Relaxed structures: IrPd5

Films of IrPd5 with (11-20) faces were cut to different thicknesses. Each has the bulk's composition, and bare surfaces. The in-plane lattice was held at the bulk's, and all atoms relaxed.

The (11-20) surface of IrPd5 (P-6m2), 4.1 Å film, relaxed in r2SCAN:
18
Lattice="13.657 0 0 0 4.7508 0 0 0 15.7264" pbc="T T F"
Pd 2.14 0.839 6.497
Pd 11.517 0.839 6.497
Pd 6.828 0.89 6.576
Pd 4.476 2.323 6.56
Pd 9.181 2.323 6.56
Ir 0 2.289 6.661
Pd 2.235 3.207 7.863
Pd 11.422 3.207 7.863
Pd 6.828 3.253 7.863
Ir 0 4.642 7.863
Pd 4.49 4.72 7.863
Pd 9.167 4.72 7.863
Ir 0 2.289 9.065
Pd 2.14 0.839 9.229
Pd 11.517 0.839 9.229
Pd 6.828 0.89 9.15
Pd 4.476 2.323 9.167
Pd 9.181 2.323 9.167

The (11-20) surface of IrPd5 (P-6m2), 4.1 Å film, relaxed in PBEsol:
18
Lattice="13.5429 0 0 0 4.7185 0 0 0 15.7264" pbc="T T F"
Pd 2.136 0.835 6.519
Pd 11.407 0.835 6.519
Pd 6.771 0.881 6.584
Pd 4.449 2.311 6.57
Pd 9.094 2.311 6.57
Ir 0 2.267 6.662
Pd 2.229 3.19 7.863
Pd 6.771 3.229 7.863
Pd 11.314 3.19 7.863
Ir 0 4.602 7.863
Pd 4.465 4.689 7.863
Pd 9.078 4.689 7.863
Pd 6.771 0.881 9.142
Ir 0 2.267 9.064
Pd 2.136 0.835 9.207
Pd 11.407 0.835 9.207
Pd 4.449 2.311 9.156
Pd 9.094 2.311 9.156

The (11-20) surface of IrPd5 (P-6m2), 5.5 Å film, relaxed in r2SCAN:
24
Lattice="13.657 0 0 0 4.7508 0 0 0 17.0896" pbc="T T F"
Pd 2.19 0.826 6.489
Pd 11.467 0.826 6.489
Pd 6.828 0.879 6.551
Pd 4.535 2.379 6.551
Pd 9.122 2.379 6.551
Ir 0 2.191 6.93
Ir 0 4.56 7.636
Pd 4.553 0.038 7.778
Pd 9.104 0.038 7.778
Pd 2.298 3.206 7.809
Pd 6.828 3.226 7.795
Pd 11.359 3.206 7.809
Pd 2.298 0.831 9.281
Pd 11.359 0.831 9.281
Pd 6.828 0.85 9.295
Pd 4.553 2.413 9.311
Pd 9.104 2.413 9.311
Ir 0 2.184 9.454
Ir 0 4.567 10.159
Pd 4.535 0.004 10.538
Pd 9.122 0.004 10.538
Pd 6.828 3.254 10.539
Pd 2.19 3.201 10.601
Pd 11.467 3.201 10.601

The (11-20) surface of IrPd5 (P-6m2), 5.5 Å film, relaxed in PBEsol:
24
Lattice="13.5429 0 0 0 4.7185 0 0 0 17.0896" pbc="T T F"
Pd 2.186 0.816 6.504
Pd 11.357 0.816 6.504
Pd 6.771 0.874 6.57
Pd 4.496 2.36 6.574
Pd 9.047 2.36 6.574
Ir 0 2.196 6.896
Ir 0 4.551 7.659
Pd 4.514 0.031 7.79
Pd 9.029 0.031 7.79
Pd 2.273 3.176 7.823
Pd 6.771 3.207 7.806
Pd 11.27 3.176 7.823
Pd 2.273 0.817 9.267
Pd 6.771 0.848 9.283
Pd 11.27 0.817 9.267
Pd 4.514 2.39 9.3
Pd 9.029 2.39 9.3
Ir 0 2.192 9.431
Ir 0 4.555 10.194
Pd 4.496 0 10.516
Pd 9.047 0 10.516
Pd 6.771 3.233 10.52
Pd 2.186 3.175 10.585
Pd 11.357 3.175 10.585

The (11-20) surface of IrPd5 (P-6m2), 6.8 Å film, relaxed in r2SCAN:
30
Lattice="13.657 0 0 0 4.7508 0 0 0 18.4528" pbc="T T F"
Pd 2.183 0.832 6.473
Pd 11.474 0.832 6.473
Pd 6.828 0.856 6.602
Pd 4.531 2.349 6.568
Pd 9.126 2.349 6.568
Ir 0 2.254 6.751
Ir 0 4.634 7.681
Pd 4.507 0 7.804
Pd 9.15 0 7.804
Pd 2.269 3.187 7.778
Pd 6.828 3.223 7.813
Pd 11.388 3.187 7.778
Pd 2.142 0.784 9.226
Pd 6.828 0.828 9.226
Pd 11.515 0.784 9.226
Pd 4.515 2.373 9.226
Pd 9.142 2.373 9.226
Ir 0 2.461 9.226
Pd 4.507 0 10.648
Pd 9.15 0 10.648
Pd 6.828 3.223 10.64
Pd 2.269 3.187 10.675
Pd 11.388 3.187 10.675
Ir 0 4.634 10.772
Ir 0 2.254 11.701
Pd 6.828 0.856 11.85
Pd 4.531 2.349 11.885
Pd 9.126 2.349 11.885
Pd 2.183 0.832 11.98
Pd 11.474 0.832 11.98

The (11-20) surface of IrPd5 (P-6m2), 6.8 Å film, relaxed in PBEsol:
30
Lattice="13.5429 0 0 0 4.7185 0 0 0 18.4528" pbc="T T F"
Pd 2.174 0.828 6.512
Pd 11.369 0.828 6.512
Pd 6.771 0.846 6.612
Pd 4.496 2.332 6.587
Pd 9.046 2.332 6.587
Ir 0 2.253 6.754
Ir 0 4.617 7.741
Pd 4.481 0.001 7.815
Pd 9.062 0.001 7.815
Pd 2.253 3.167 7.797
Pd 6.771 3.193 7.821
Pd 11.29 3.167 7.797
Pd 2.168 0.78 9.226
Pd 6.771 0.811 9.226
Pd 11.375 0.78 9.226
Ir 0 2.396 9.226
Pd 4.491 2.364 9.226
Pd 9.052 2.364 9.226
Pd 4.481 0.001 10.637
Pd 9.062 0.001 10.637
Pd 6.771 3.193 10.632
Pd 2.253 3.167 10.656
Pd 11.29 3.167 10.656
Ir 0 4.617 10.712
Ir 0 2.253 11.699
Pd 6.771 0.846 11.841
Pd 2.174 0.828 11.941
Pd 11.369 0.828 11.941
Pd 4.496 2.332 11.866
Pd 9.046 2.332 11.866

The (11-20) surface of IrPd5 (P-6m2), 8.2 Å film, relaxed in r2SCAN:
36
Lattice="13.657 0 0 0 4.7508 0 0 0 19.816" pbc="T T F"
Pd 2.115 0.827 6.481
Pd 11.542 0.827 6.481
Pd 4.507 2.318 6.535
Pd 9.15 2.318 6.535
Pd 6.828 0.857 6.56
Ir 0 2.289 6.779
Pd 2.268 3.198 7.761
Pd 6.828 3.201 7.791
Pd 11.389 3.198 7.761
Pd 4.518 4.745 7.776
Pd 9.139 4.745 7.776
Ir 0 4.647 7.882
Pd 2.249 0.812 9.219
Pd 6.828 0.78 9.227
Pd 11.408 0.812 9.219
Pd 4.546 2.409 9.225
Pd 9.111 2.409 9.225
Ir 0 2.366 9.271
Ir 0 4.741 10.545
Pd 4.546 0.033 10.591
Pd 9.111 0.033 10.591
Pd 2.249 3.188 10.597
Pd 6.828 3.155 10.589
Pd 11.408 3.188 10.597
Ir 0 2.271 11.934
Pd 6.828 0.825 12.025
Pd 4.518 2.369 12.04
Pd 9.139 2.369 12.04
Pd 2.268 0.823 12.055
Pd 11.389 0.823 12.055
Ir 0 4.664 13.037
Pd 2.115 3.202 13.335
Pd 6.828 3.232 13.256
Pd 11.542 3.202 13.335
Pd 4.507 4.694 13.281
Pd 9.15 4.694 13.281

The (11-20) surface of IrPd5 (P-6m2), 8.2 Å film, relaxed in PBEsol:
36
Lattice="13.5429 0 0 0 4.7185 0 0 0 19.816" pbc="T T F"
Pd 2.124 0.821 6.519
Pd 11.419 0.821 6.519
Pd 6.771 0.852 6.588
Pd 4.48 2.311 6.567
Pd 9.063 2.311 6.567
Ir 0 2.269 6.776
Pd 2.248 3.173 7.789
Pd 6.771 3.187 7.813
Pd 11.295 3.173 7.789
Pd 4.486 4.714 7.8
Pd 9.057 4.714 7.8
Ir 0 4.62 7.893
Pd 2.234 0.796 9.226
Pd 6.771 0.789 9.233
Pd 11.309 0.796 9.226
Pd 4.509 2.389 9.232
Pd 9.034 2.389 9.232
Ir 0 2.34 9.263
Pd 4.509 0.03 10.584
Pd 9.034 0.03 10.584
Pd 6.771 3.148 10.583
Pd 2.234 3.155 10.59
Pd 11.309 3.155 10.59
Ir 0 4.7 10.553
Ir 0 2.261 11.923
Pd 2.248 0.814 12.027
Pd 6.771 0.828 12.003
Pd 11.295 0.814 12.027
Pd 4.486 2.355 12.017
Pd 9.057 2.355 12.017
Ir 0 4.629 13.04
Pd 6.771 3.211 13.228
Pd 4.48 4.67 13.249
Pd 9.063 4.67 13.249
Pd 2.124 3.181 13.297
Pd 11.419 3.181 13.297
